Relaxed structures: Mg2Cd2Zn3O7

One point defect at a time was put into Mg2Cd2Zn3O7: Mg vacancy (site 1 of 2); Zn-on-Mg antisite (site 2 of 2); Cd vacancy (site 2 of 2). The perfect cell has 42 atoms. Its lattice was held, and the atoms relaxed.

Mg2Cd2Zn3O7 (R3m), relaxed in r2SCAN:
{"group": "R3m", "cell": {"a": 3.296, "c": 57.911}, "sites": [["Cd", "3a", 0, 0, 0.7125], ["Cd", "3a", 0, 0, 0.8566], ["Mg", "3a", 0, 0, 0.2857], ["Mg", "3a", 0, 0, 0.9975], ["O", "3a", 0, 0, 0.1073], ["O", "3a", 0, 0, 0.2518], ["O", "3a", 0, 0, 0.3964], ["O", "3a", 0, 0, 0.5405], ["O", "3a", 0, 0, 0.6746], ["O", "3a", 0, 0, 0.8187], ["O", "3a", 0, 0, 0.9635], ["Zn", "3a", 0, 0, 0.1412], ["Zn", "3a", 0, 0, 0.43], ["Zn", "3a", 0, 0, 0.574]]}

Mg2Cd2Zn3O7 (R3m), relaxed in PBEsol:
{"group": "R3m", "cell": {"a": 3.295, "c": 57.778}, "sites": [["Cd", "3a", 0, 0, 0.7126], ["Cd", "3a", 0, 0, 0.8566], ["Mg", "3a", 0, 0, 0.2857], ["Mg", "3a", 0, 0, 0.9977], ["O", "3a", 0, 0, 0.1073], ["O", "3a", 0, 0, 0.2516], ["O", "3a", 0, 0, 0.3965], ["O", "3a", 0, 0, 0.5403], ["O", "3a", 0, 0, 0.6748], ["O", "3a", 0, 0, 0.8186], ["O", "3a", 0, 0, 0.9636], ["Zn", "3a", 0, 0, 0.1413], ["Zn", "3a", 0, 0, 0.43], ["Zn", "3a", 0, 0, 0.5738]]}

Mg2Cd2Zn3O7 (R3m), relaxed in r2SCAN+rVV10:
{"group": "R3m", "cell": {"a": 3.284, "c": 57.799}, "sites": [["Cd", "3a", 0, 0, 0.7125], ["Cd", "3a", 0, 0, 0.8565], ["Mg", "3a", 0, 0, 0.2856], ["Mg", "3a", 0, 0, 0.9974], ["O", "3a", 0, 0, 0.1073], ["O", "3a", 0, 0, 0.2517], ["O", "3a", 0, 0, 0.3965], ["O", "3a", 0, 0, 0.5405], ["O", "3a", 0, 0, 0.6746], ["O", "3a", 0, 0, 0.8186], ["O", "3a", 0, 0, 0.9635], ["Zn", "3a", 0, 0, 0.1412], ["Zn", "3a", 0, 0, 0.43], ["Zn", "3a", 0, 0, 0.5739]]}

A neutral Mg vacancy (site 1 of 2) in Mg2Cd2Zn3O7 (R3m), 42-atom cell, spin-polarized, relaxed in r2SCAN:
41
Lattice="-4.9443 -2.8546 0 0 -5.7091 0 0 -1.903 19.3037" pbc="T T T"
Mg -4.944 -8.562 0.208
Mg -3.296 -5.708 0.208
O -4.944 -8.563 2.169
O -3.296 -5.708 2.169
O -1.647 -2.854 2.426
Mg -3.309 -7.604 2.771
Mg -1.647 -4.772 2.771
Mg -4.93 -4.749 2.771
O -3.311 -7.603 4.766
O -1.647 -4.774 4.766
O -4.929 -4.748 4.766
Zn -1.647 -6.675 5.366
Zn -3.283 -3.798 5.366
Zn -0.012 -3.798 5.366
O -1.648 -6.667 7.311
O -3.289 -3.801 7.311
O -0.007 -3.801 7.311
Cd -4.944 -8.563 8.29
Cd -3.296 -5.708 8.29
Cd -1.648 -2.853 8.314
O -3.297 -5.71 10.482
O 0 -5.71 10.482
O -1.648 -2.856 10.496
Zn -3.3 -7.612 11.111
Zn -4.942 -4.757 11.111
Zn -1.648 -4.762 11.108
O -3.297 -7.613 13.062
O -1.649 -4.76 13.059
O 0 -1.904 13.062
Zn -1.648 -6.661 13.697
Zn -3.295 -3.808 13.697
Zn -0.003 -3.808 13.697
O -1.649 -6.655 15.62
O -3.29 -3.811 15.62
O -0.008 -3.811 15.62
Cd -3.289 -5.706 16.662
Cd -0.01 -5.706 16.663
Cd -1.65 -2.866 16.665
O -4.618 -8.75 18.712
O -1.647 -8.186 18.713
O -3.623 -5.896 18.712

A neutral Mg vacancy (site 1 of 2) in Mg2Cd2Zn3O7 (R3m), 42-atom cell, spin-polarized, relaxed in PBEsol:
41
Lattice="-4.9424 -2.8535 0 0 -5.7071 0 0.0001 -1.9023 19.2594" pbc="T T T"
Mg -4.941 -8.559 0.193
Mg -3.294 -5.706 0.193
O -4.942 -8.559 2.162
O -3.294 -5.706 2.162
O -1.647 -2.852 2.432
Mg -3.302 -7.603 2.764
Mg -1.647 -4.764 2.763
Mg -4.934 -4.75 2.764
O -3.311 -7.599 4.776
O -1.647 -4.773 4.775
O -4.926 -4.745 4.775
Zn -1.647 -6.674 5.356
Zn -3.28 -3.795 5.356
Zn -0.014 -3.795 5.356
O -1.647 -6.664 7.303
O -3.288 -3.799 7.303
O -0.007 -3.799 7.303
Cd -3.295 -5.706 8.273
Cd 0 -5.706 8.273
Cd -1.647 -2.851 8.296
O -3.296 -5.708 10.458
O 0 -5.708 10.458
O -1.648 -2.854 10.472
Zn -3.298 -7.609 11.082
Zn -4.94 -4.755 11.082
Zn -1.648 -4.76 11.078
O -3.296 -7.611 13.033
O -1.648 -4.759 13.029
O 0 -1.904 13.033
Zn -1.648 -6.659 13.661
Zn -3.293 -3.807 13.661
Zn -0.003 -3.807 13.661
O -1.648 -6.654 15.581
O -3.289 -3.81 15.581
O -0.008 -3.81 15.581
Cd -3.285 -5.703 16.623
Cd -0.012 -5.703 16.623
Cd -1.649 -2.869 16.626
O -4.639 -8.734 18.656
O -1.646 -8.211 18.658
O -3.596 -5.88 18.657

A neutral Mg vacancy (site 1 of 2) in Mg2Cd2Zn3O7 (R3m), 42-atom cell, spin-polarized, relaxed in r2SCAN+rVV10:
41
Lattice="-4.9263 -2.8442 0 0 -5.6884 0 0 -1.8961 19.2663" pbc="T T T"
Mg -4.925 -8.531 0.206
Mg -3.282 -5.688 0.206
O -4.926 -8.531 2.165
O -3.284 -5.687 2.165
O -1.642 -2.842 2.414
Mg -3.297 -7.575 2.763
Mg -1.641 -4.754 2.762
Mg -4.912 -4.731 2.762
O -3.299 -7.574 4.755
O -1.642 -4.755 4.755
O -4.911 -4.73 4.755
Zn -1.642 -6.649 5.353
Zn -3.271 -3.783 5.353
Zn -0.013 -3.783 5.353
O -1.642 -6.641 7.292
O -3.279 -3.788 7.292
O -0.005 -3.788 7.292
Cd -3.284 -5.687 8.278
Cd 0 -5.687 8.278
Cd -1.642 -2.842 8.296
O -3.285 -5.689 10.464
O -0.001 -5.689 10.464
O -1.643 -2.845 10.475
Zn -3.287 -7.584 11.091
Zn -4.925 -4.74 11.091
Zn -1.643 -4.744 11.09
O -3.286 -7.586 13.036
O -1.643 -4.743 13.036
O 0 -1.897 13.036
Zn -1.643 -6.639 13.67
Zn -3.284 -3.794 13.67
Zn -0.002 -3.794 13.67
O -1.643 -6.638 15.587
O -3.282 -3.796 15.587
O -0.004 -3.796 15.587
Cd -3.272 -5.685 16.635
Cd -0.014 -5.685 16.636
Cd -1.643 -2.863 16.638
O -4.627 -8.703 18.683
O -1.64 -8.189 18.684
O -3.581 -5.859 18.683

A neutral Zn-on-Mg antisite (site 2 of 2) in Mg2Cd2Zn3O7 (R3m), 42-atom cell, relaxed in r2SCAN:
42
Lattice="-4.9443 -2.8546 0 0 -5.7091 0 0 -1.903 19.3037" pbc="T T T"
Mg -3.29 -5.705 0.15
Mg -0.006 -5.705 0.15
Mg -1.648 -2.861 0.15
O -4.931 -8.571 2.114
O -3.309 -5.716 2.114
O -1.648 -2.84 2.114
Zn -1.648 -4.757 2.748
Mg -3.296 -7.612 2.774
Mg 0 -1.903 2.774
O -3.296 -7.612 4.73
O -1.648 -4.757 4.719
O 0 -1.903 4.73
Zn -4.942 -6.659 5.366
Zn -1.648 -6.663 5.366
Zn -3.299 -3.805 5.366
O -1.648 -6.658 7.306
O -3.294 -3.808 7.305
O -0.003 -3.808 7.305
Cd -4.942 -8.565 8.302
Cd -3.299 -5.711 8.302
Cd -1.648 -2.852 8.302
O -3.296 -5.709 10.5
O 0 -5.709 10.5
O -1.648 -2.855 10.5
Zn -3.296 -7.612 11.126
Zn -1.648 -4.758 11.125
Zn 0 -1.903 11.126
O -3.296 -7.612 13.088
O -1.648 -4.758 13.087
O 0 -1.903 13.088
Zn -1.648 -6.661 13.71
Zn -3.296 -3.806 13.709
Zn 0 -3.806 13.709
O -3.296 -3.807 15.65
O 0 -3.807 15.65
O -1.648 -6.661 15.652
Cd -4.943 -8.564 16.65
Cd -3.297 -5.709 16.65
Cd -1.648 -2.856 16.65
O -4.941 -8.562 18.848
O -3.299 -5.707 18.848
O -1.648 -2.858 18.848

A neutral Zn-on-Mg antisite (site 2 of 2) in Mg2Cd2Zn3O7 (R3m), 42-atom cell, relaxed in PBEsol:
42
Lattice="-4.9424 -2.8535 0 0 -5.7071 0 0.0001 -1.9023 19.2594" pbc="T T T"
Mg -3.288 -5.703 0.136
Mg -0.007 -5.703 0.136
Mg -1.647 -2.861 0.136
O -4.934 -8.565 2.108
O -3.304 -5.712 2.108
O -1.647 -2.843 2.108
Zn -1.647 -4.755 2.738
Mg -3.295 -7.609 2.77
Mg 0 -1.902 2.77
O -3.295 -7.609 4.733
O -1.648 -4.756 4.712
O 0 -1.902 4.733
Zn -4.941 -6.657 5.36
Zn -1.648 -6.659 5.36
Zn -3.296 -3.804 5.36
O -1.648 -6.654 7.297
O -3.291 -3.807 7.297
O -0.004 -3.807 7.297
Cd -4.939 -8.563 8.287
Cd -3.298 -5.709 8.287
Cd -1.648 -2.85 8.287
O -3.295 -5.707 10.478
O 0 -5.707 10.478
O -1.647 -2.853 10.478
Zn -3.295 -7.609 11.096
Zn -1.647 -4.756 11.095
Zn 0 -1.902 11.096
O -3.295 -7.609 13.059
O -1.647 -4.756 13.058
O 0 -1.902 13.059
Zn -1.647 -6.658 13.677
Zn -3.295 -3.805 13.675
Zn 0 -3.805 13.675
O -1.647 -6.659 15.617
O -3.295 -3.805 15.614
O 0 -3.805 15.614
Cd -4.941 -8.561 16.608
Cd -3.296 -5.707 16.608
Cd -1.647 -2.855 16.608
O -4.938 -8.558 18.794
O -3.299 -5.704 18.794
O -1.647 -2.858 18.794

A neutral Zn-on-Mg antisite (site 2 of 2) in Mg2Cd2Zn3O7 (R3m), 42-atom cell, relaxed in r2SCAN+rVV10:
42
Lattice="-4.9263 -2.8442 0 0 -5.6884 0 0 -1.8961 19.2663" pbc="T T T"
Mg -3.278 -5.685 0.149
Mg -0.006 -5.685 0.149
Mg -1.642 -2.851 0.149
O -4.913 -8.54 2.11
O -3.297 -5.696 2.11
O -1.642 -2.829 2.11
Zn -1.642 -4.74 2.743
Mg -3.284 -7.584 2.77
Mg 0 -1.896 2.77
O -3.284 -7.584 4.721
O -1.642 -4.74 4.71
O 0 -1.896 4.721
Zn -4.924 -6.635 5.357
Zn -1.642 -6.639 5.357
Zn -3.286 -3.791 5.357
O -1.642 -6.633 7.29
O -3.281 -3.794 7.29
O -0.003 -3.794 7.29
Cd -4.924 -8.534 8.29
Cd -3.286 -5.69 8.29
Cd -1.642 -2.842 8.29
O -3.284 -5.689 10.481
O 0 -5.689 10.481
O -1.642 -2.844 10.481
Zn -3.284 -7.585 11.105
Zn -1.642 -4.741 11.104
Zn 0 -1.896 11.105
O -3.284 -7.585 13.06
O -1.642 -4.741 13.06
O 0 -1.896 13.06
Zn -1.642 -6.637 13.682
Zn -3.284 -3.793 13.681
Zn 0 -3.793 13.681
O -1.642 -6.637 15.618
O -3.284 -3.793 15.616
O 0 -3.793 15.616
Cd -4.925 -8.533 16.62
Cd -3.285 -5.689 16.62
Cd -1.642 -2.846 16.62
O -4.923 -8.531 18.811
O -3.287 -5.686 18.811
O -1.642 -2.847 18.811

A neutral Cd vacancy (site 2 of 2) in Mg2Cd2Zn3O7 (R3m), 42-atom cell, spin-polarized, relaxed in r2SCAN:
41
Lattice="-4.9443 -2.8546 0 0 -5.7091 0 0 -1.903 19.3037" pbc="T T T"
Mg -4.943 -8.564 0.139
Mg -3.297 -5.709 0.139
Mg -1.648 -2.857 0.141
O -3.297 -5.71 2.111
O 0 -5.71 2.111
O -1.648 -2.857 2.115
Mg -3.298 -7.612 2.759
Mg -4.942 -4.758 2.759
Mg -1.648 -4.762 2.759
O -3.302 -7.61 4.727
O -4.938 -4.755 4.727
O -1.648 -4.768 4.728
Zn -1.648 -6.68 5.399
Zn -3.28 -3.798 5.401
Zn -0.015 -3.798 5.401
O -4.928 -6.672 7.306
O -1.648 -6.635 7.306
O -3.312 -3.817 7.306
Cd -4.94 -8.561 8.333
Cd -3.3 -5.705 8.334
O -3.297 -5.708 10.514
O 0 -5.708 10.514
O -1.648 -2.853 10.625
Zn -3.264 -7.63 11.093
Zn -1.648 -4.719 11.092
Zn -0.033 -1.921 11.093
O -3.308 -7.605 13.089
O -4.933 -4.75 13.089
O -1.648 -4.77 13.089
Zn -1.648 -6.669 13.685
Zn -3.288 -3.801 13.685
Zn -0.008 -3.801 13.685
O -1.648 -6.665 15.638
O -3.293 -3.804 15.638
O -0.004 -3.804 15.638
Cd -3.296 -5.709 16.63
Cd 0 -5.709 16.63
Cd -1.648 -2.855 16.643
O -3.296 -5.71 18.838
O 0 -5.71 18.838
O -1.648 -2.856 18.845

A neutral Cd vacancy (site 2 of 2) in Mg2Cd2Zn3O7 (R3m), 42-atom cell, spin-polarized, relaxed in PBEsol:
41
Lattice="-4.9424 -2.8535 0 0 -5.7071 0 0.0001 -1.9023 19.2594" pbc="T T T"
Mg -4.941 -8.56 0.129
Mg -3.296 -5.707 0.129
Mg -1.647 -2.855 0.131
O -4.942 -8.561 2.106
O -3.295 -5.708 2.106
O -1.647 -2.855 2.109
Mg -3.296 -7.609 2.763
Mg -4.941 -4.756 2.763
Mg -1.647 -4.759 2.763
O -3.298 -7.608 4.736
O -4.938 -4.754 4.736
O -1.647 -4.761 4.736
Zn -1.647 -6.68 5.414
Zn -3.277 -3.795 5.414
Zn -0.018 -3.795 5.414
O -4.927 -6.667 7.315
O -1.647 -6.64 7.315
O -3.309 -3.813 7.315
Cd -4.941 -8.56 8.288
Cd -3.295 -5.706 8.288
O -3.295 -5.706 10.48
O 0 -5.706 10.48
O -1.648 -2.852 10.619
Zn -3.269 -7.624 11.053
Zn -1.648 -4.724 11.053
Zn -0.027 -1.917 11.053
O -3.307 -7.602 13.053
O -1.648 -4.769 13.053
O -4.931 -4.748 13.053
Zn -1.648 -6.669 13.646
Zn -3.286 -3.799 13.646
Zn -0.01 -3.799 13.647
O -1.648 -6.663 15.596
O -3.291 -3.802 15.596
O -0.004 -3.802 15.597
Cd -3.295 -5.707 16.587
Cd 0 -5.707 16.587
Cd -1.648 -2.854 16.6
O -3.294 -5.707 18.779
O 0 -5.707 18.779
O -1.647 -2.854 18.786

A neutral Cd vacancy (site 2 of 2) in Mg2Cd2Zn3O7 (R3m), 42-atom cell, spin-polarized, relaxed in r2SCAN+rVV10:
41
Lattice="-4.9263 -2.8442 0 0 -5.6884 0 0 -1.8961 19.2663" pbc="T T T"
Mg -4.925 -8.533 0.14
Mg -3.285 -5.689 0.14
Mg -1.642 -2.847 0.144
O -3.285 -5.69 2.11
O 0 -5.69 2.11
O -1.642 -2.846 2.116
Mg -3.287 -7.584 2.761
Mg -4.924 -4.74 2.761
Mg -1.642 -4.745 2.761
O -3.294 -7.58 4.726
O -1.643 -4.754 4.727
O -4.917 -4.736 4.726
Zn -1.642 -6.658 5.4
Zn -3.266 -3.782 5.404
Zn -0.019 -3.781 5.402
O -1.643 -6.64 7.307
O -3.273 -3.786 7.307
O -0.009 -3.789 7.307
Cd -4.92 -8.53 8.316
Cd -3.288 -5.682 8.316
O -3.285 -5.688 10.493
O 0 -5.688 10.493
O -1.643 -2.843 10.578
Zn -3.25 -7.604 11.062
Zn -1.642 -4.7 11.061
Zn -0.035 -1.915 11.062
O -3.293 -7.579 13.054
O -4.918 -4.735 13.054
O -1.642 -4.75 13.054
Zn -1.642 -6.643 13.652
Zn -3.278 -3.788 13.652
Zn -0.007 -3.788 13.652
O -1.642 -6.641 15.599
O -3.281 -3.79 15.599
O -0.003 -3.79 15.599
Cd -3.284 -5.689 16.597
Cd 0 -5.689 16.597
Cd -1.642 -2.845 16.608
O -3.284 -5.689 18.8
O -0.001 -5.689 18.8
O -1.642 -2.846 18.806
